Relaxed structures from a DFT study of H on N's site in InN (P63mc)

They can include metastable forms, forms that only their symmetry keeps from distorting, and reference structures, such as a clean host or a free molecule. Many lattices were held, and may come from another functional.

A supercell with the defect (1 H, 36 In and 35 N atoms, charge +2), relaxed in r2SCAN:
72
Lattice="10.6553 0 0 5.3277 9.2278 0 0 0 11.4581" pbc="T T T"
N 3.538 2.059 2.153
N 7.112 2.058 2.153
N 5.324 5.123 2.152
N 8.871 5.109 2.153
N 12.432 5.108 2.153
N 7.085 8.203 2.152
N 10.652 8.199 2.157
N 14.219 8.203 2.153
H 10.648 2.045 2.35
In 1.898 0.949 2.919
In 8.751 0.95 2.919
In 5.325 1.017 2.853
In 3.561 4.106 2.868
In 7.086 4.106 2.867
In 10.651 4.245 2.92
In 5.324 7.158 2.867
In 8.879 7.177 2.853
In 12.423 7.176 2.853
N 1.771 1.033 5.042
N 5.331 1.027 5.016
N 8.892 1.033 5.041
N 3.557 4.105 5.028
N 7.105 4.105 5.027
N 10.659 4.094 5.042
N 5.331 7.178 5.027
N 8.884 7.18 5.016
N 12.434 7.18 5.016
In 3.572 2.066 5.729
In 7.091 2.066 5.729
In 5.331 5.13 5.727
In 8.864 5.138 5.729
In 12.453 5.138 5.729
In 7.105 8.186 5.729
In 10.659 8.206 5.721
In 14.213 8.186 5.728
In 10.659 2.054 5.761
N 10.652 2.047 7.942
N 3.556 2.051 7.892
N 7.092 2.05 7.892
N 5.324 5.123 7.893
N 8.87 5.128 7.892
N 12.434 5.129 7.893
N 7.101 8.191 7.892
N 10.652 8.199 7.889
N 14.202 8.191 7.892
In 1.802 1.005 8.55
In 5.323 1.017 8.584
In 8.846 1.005 8.55
In 3.553 4.101 8.581
In 7.094 4.101 8.581
In 10.651 4.132 8.55
In 5.324 7.168 8.581
In 8.88 7.177 8.584
In 12.422 7.177 8.584
N 1.797 1.018 10.762
N 5.331 1.027 10.759
N 8.865 1.018 10.761
N 3.556 4.104 10.753
N 7.107 4.105 10.753
N 10.659 4.124 10.762
N 5.331 7.179 10.753
N 8.884 7.181 10.759
N 12.433 7.181 10.759
In 10.659 2.054 11.122
In 3.569 2.065 11.434
In 7.094 2.065 11.433
In 5.331 5.13 11.437
In 8.867 5.136 11.433
In 12.451 5.136 11.433
In 7.104 8.189 11.433
In 10.659 8.206 11.441
In 14.213 8.189 11.434

A supercell with the defect (1 H, 96 In and 95 N atoms, charge +2), relaxed in r2SCAN:
192
Lattice="14.2071 0 0 7.1036 12.3037 0 0 0 17.1871" pbc="T T T"
N 3.541 2.061 2.151
N 7.103 2.058 2.151
N 10.664 2.061 2.151
N 5.325 5.125 2.154
N 8.88 5.125 2.154
N 12.425 5.111 2.151
N 15.987 5.111 2.151
N 7.103 8.203 2.154
N 10.647 8.198 2.151
N 14.206 8.196 2.158
N 17.765 8.198 2.151
N 8.864 11.28 2.151
N 12.426 11.28 2.158
N 15.987 11.28 2.158
N 19.549 11.28 2.151
H 14.206 2.05 2.35
In 1.907 0.948 2.912
In 12.298 0.948 2.912
In 5.346 1.022 2.854
In 8.859 1.022 2.854
In 3.566 4.109 2.869
In 7.103 4.107 2.854
In 10.639 4.109 2.869
In 14.206 4.253 2.912
In 5.332 7.173 2.854
In 8.873 7.173 2.854
In 12.423 7.194 2.854
In 15.989 7.194 2.854
In 7.103 10.234 2.869
In 10.666 10.237 2.854
In 17.746 10.237 2.854
In 14.206 10.252 2.851
N 1.769 1.03 5.032
N 5.324 1.028 5.02
N 8.886 1.028 5.02
N 12.44 1.03 5.032
N 3.552 4.102 5.031
N 7.105 4.101 5.023
N 10.657 4.102 5.031
N 14.208 4.093 5.032
N 5.328 7.178 5.023
N 8.881 7.178 5.023
N 12.433 7.173 5.02
N 15.983 7.173 5.02
N 7.105 10.255 5.031
N 10.652 10.258 5.02
N 14.208 10.254 5.019
N 17.764 10.258 5.02
In 3.566 2.061 5.741
In 7.104 2.053 5.721
In 10.643 2.061 5.741
In 5.334 5.131 5.724
In 8.875 5.131 5.724
In 12.418 5.134 5.741
In 15.998 5.134 5.741
In 7.104 8.197 5.724
In 10.655 8.203 5.721
In 14.208 8.205 5.719
In 17.761 8.203 5.721
In 8.879 11.263 5.741
In 12.434 11.278 5.719
In 15.982 11.278 5.719
In 19.537 11.263 5.741
In 14.208 2.052 5.753
N 3.547 2.048 7.902
N 7.103 2.049 7.888
N 10.658 2.048 7.902
N 14.206 2.05 7.907
N 5.326 5.125 7.892
N 8.879 5.125 7.892
N 12.434 5.123 7.902
N 15.978 5.123 7.902
N 7.103 8.202 7.892
N 10.655 8.202 7.888
N 14.206 8.201 7.887
N 17.758 8.202 7.888
N 8.878 11.282 7.902
N 12.43 11.278 7.887
N 15.982 11.278 7.887
N 19.534 11.282 7.902
In 1.776 1.024 8.606
In 5.331 1.021 8.586
In 8.875 1.021 8.586
In 12.43 1.024 8.606
In 3.555 4.103 8.59
In 7.103 4.1 8.584
In 10.651 4.103 8.59
In 14.206 4.101 8.606
In 5.326 7.177 8.584
In 8.879 7.177 8.584
In 12.431 7.181 8.586
In 15.981 7.181 8.586
In 7.103 10.248 8.59
In 10.659 10.251 8.586
In 14.206 10.252 8.582
In 17.753 10.251 8.586
N 1.774 1.028 10.78
N 5.331 1.024 10.756
N 8.879 1.024 10.756
N 12.435 1.028 10.78
N 3.555 4.103 10.759
N 7.105 4.101 10.755
N 10.654 4.103 10.759
N 14.208 4.099 10.78
N 5.328 7.179 10.755
N 8.881 7.179 10.755
N 12.433 7.181 10.756
N 15.983 7.181 10.756
N 7.105 10.252 10.759
N 10.659 10.253 10.756
N 14.208 10.254 10.754
N 17.757 10.253 10.756
In 3.562 2.054 11.441
In 7.104 2.052 11.444
In 10.647 2.054 11.441
In 5.332 5.13 11.443
In 8.877 5.13 11.443
In 12.425 5.134 11.441
In 15.991 5.134 11.441
In 7.104 8.199 11.443
In 10.656 8.203 11.444
In 14.208 8.206 11.445
In 17.761 8.203 11.444
In 8.883 11.27 11.441
In 12.434 11.278 11.445
In 15.982 11.278 11.445
In 19.533 11.27 11.441
In 14.208 2.052 11.471
N 3.563 2.054 13.62
N 7.103 2.052 13.619
N 10.642 2.054 13.62
N 5.329 5.127 13.617
N 8.876 5.127 13.617
N 12.42 5.134 13.62
N 15.992 5.134 13.62
N 7.103 8.199 13.617
N 10.653 8.2 13.619
N 14.206 8.202 13.62
N 17.76 8.2 13.619
N 8.881 11.265 13.62
N 12.431 11.277 13.62
N 15.981 11.277 13.62
N 19.531 11.265 13.62
N 14.206 2.05 13.679
In 1.809 1.005 14.265
In 5.336 1.021 14.305
In 8.869 1.021 14.305
In 12.397 1.005 14.265
In 3.559 4.105 14.301
In 7.103 4.102 14.303
In 10.646 4.105 14.301
In 14.206 4.139 14.265
In 5.328 7.176 14.303
In 8.877 7.176 14.303
In 12.428 7.186 14.305
In 15.984 7.186 14.305
In 7.103 10.243 14.301
In 10.662 10.246 14.305
In 17.75 10.246 14.305
In 14.206 10.252 14.306
N 1.797 1.014 16.486
N 5.329 1.024 16.483
N 8.88 1.024 16.483
N 12.412 1.014 16.486
N 3.555 4.103 16.479
N 7.105 4.102 16.479
N 10.654 4.103 16.479
N 14.208 4.126 16.486
N 5.329 7.178 16.479
N 8.88 7.178 16.479
N 12.434 7.179 16.483
N 15.983 7.179 16.483
N 7.105 10.252 16.479
N 10.658 10.254 16.483
N 14.208 10.254 16.483
N 17.758 10.254 16.483
In 14.208 2.052 16.83
In 3.572 2.063 17.16
In 7.104 2.055 17.162
In 10.637 2.063 17.16
In 5.335 5.131 17.166
In 8.874 5.131 17.166
In 12.413 5.138 17.16
In 16.003 5.138 17.16
In 7.104 8.196 17.166
In 10.653 8.202 17.162
In 14.208 8.207 17.169
In 17.763 8.202 17.162
In 8.88 11.257 17.16
In 12.435 11.278 17.169
In 15.981 11.278 17.169
In 19.536 11.257 17.16

A supercell with the defect (1 H, 36 In and 35 N atoms, charge +2), relaxed in HSE06 with r2SCAN's correction to the forces for the k-mesh:
72
Lattice="10.6243 0 0 5.3121 9.2009 0 0 0 11.4247" pbc="T T T"
N 3.527 2.052 2.148
N 7.092 2.052 2.147
N 5.309 5.108 2.149
N 8.846 5.094 2.148
N 12.395 5.093 2.147
N 7.064 8.18 2.147
N 14.177 8.18 2.148
N 10.621 8.175 2.153
H 10.618 2.04 2.335
In 5.309 1.015 2.844
In 8.853 7.156 2.844
In 12.388 7.156 2.844
In 1.904 0.94 2.916
In 8.716 0.941 2.915
In 3.55 4.094 2.86
In 7.066 4.093 2.86
In 10.62 4.246 2.916
In 5.308 7.138 2.86
N 1.767 1.029 5.027
N 5.316 1.024 5.001
N 8.865 1.029 5.027
N 3.546 4.093 5.013
N 7.085 4.092 5.013
N 10.628 4.083 5.027
N 5.316 7.157 5.013
N 8.858 7.159 5.001
N 12.398 7.159 5.001
In 10.628 2.048 5.74
In 3.563 2.06 5.713
In 7.069 2.06 5.714
In 5.316 5.115 5.711
In 8.837 5.124 5.713
In 12.418 5.124 5.714
In 7.084 8.16 5.714
In 10.628 8.182 5.704
In 14.171 8.161 5.714
N 3.546 2.045 7.869
N 7.071 2.045 7.87
N 10.621 2.042 7.917
N 5.309 5.109 7.87
N 8.843 5.114 7.869
N 12.399 5.114 7.87
N 7.081 8.166 7.87
N 10.621 8.175 7.867
N 14.161 8.167 7.87
In 1.798 1.001 8.521
In 8.819 1.001 8.522
In 10.62 4.122 8.521
In 5.308 1.013 8.56
In 3.543 4.089 8.557
In 7.073 4.089 8.557
In 5.308 7.147 8.558
In 8.855 7.156 8.56
In 12.386 7.156 8.56
N 1.791 1.015 10.728
N 5.315 1.024 10.73
N 8.84 1.016 10.728
N 3.545 4.092 10.724
N 7.086 4.092 10.724
N 10.628 4.111 10.727
N 5.315 7.159 10.724
N 8.857 7.16 10.729
N 12.397 7.16 10.73
In 10.628 2.048 11.069
In 3.557 2.059 11.4
In 7.074 2.059 11.399
In 5.315 5.115 11.405
In 8.841 5.121 11.399
In 12.414 5.121 11.399
In 7.083 8.166 11.399
In 10.627 8.182 11.408
In 14.172 8.166 11.4

A supercell with the defect (1 H, 36 In and 35 N atoms, charge +2), relaxed in PBEsol with r2SCAN's correction to the forces for the k-mesh:
72
Lattice="10.6145 0 0 5.3072 9.1924 0 0 0 11.4318" pbc="T T T"
N 3.526 2.052 2.146
N 7.082 2.052 2.145
N 5.304 5.103 2.146
N 8.835 5.09 2.146
N 12.386 5.089 2.145
N 7.058 8.169 2.145
N 14.164 8.169 2.147
N 10.611 8.167 2.151
H 10.605 2.036 2.328
In 5.304 1.012 2.85
In 8.845 7.15 2.85
In 12.375 7.148 2.85
In 1.888 0.947 2.909
In 8.721 0.948 2.909
In 3.548 4.09 2.863
In 7.059 4.09 2.864
In 10.61 4.225 2.909
In 5.304 7.131 2.863
N 1.764 1.029 5.026
N 5.311 1.024 5.005
N 8.857 1.029 5.027
N 3.543 4.09 5.016
N 7.079 4.089 5.016
N 10.618 4.079 5.027
N 5.311 7.151 5.016
N 8.85 7.153 5.006
N 12.387 7.153 5.005
In 10.618 2.046 5.745
In 3.557 2.058 5.716
In 7.065 2.058 5.717
In 5.311 5.111 5.716
In 8.832 5.119 5.717
In 12.404 5.118 5.718
In 7.078 8.157 5.717
In 10.618 8.175 5.709
In 14.158 8.156 5.716
N 3.541 2.042 7.873
N 7.066 2.041 7.874
N 10.611 2.039 7.917
N 5.303 5.103 7.873
N 8.836 5.108 7.874
N 12.385 5.108 7.874
N 7.074 8.16 7.874
N 10.611 8.167 7.87
N 14.148 8.161 7.872
In 1.791 1.003 8.536
In 8.816 1.003 8.535
In 10.61 4.112 8.536
In 5.303 1.013 8.565
In 3.538 4.085 8.562
In 7.067 4.085 8.562
In 5.303 7.141 8.562
In 8.846 7.149 8.565
In 12.375 7.15 8.565
N 1.791 1.014 10.738
N 5.311 1.023 10.732
N 8.831 1.014 10.738
N 3.543 4.089 10.726
N 7.08 4.09 10.726
N 10.618 4.109 10.739
N 5.311 7.151 10.726
N 8.851 7.154 10.732
N 12.386 7.154 10.732
In 10.618 2.046 11.12
In 3.556 2.058 11.408
In 7.066 2.058 11.408
In 5.311 5.11 11.412
In 8.833 5.118 11.409
In 12.404 5.117 11.407
In 7.077 8.156 11.408
In 10.619 8.175 11.417
In 14.159 8.157 11.409
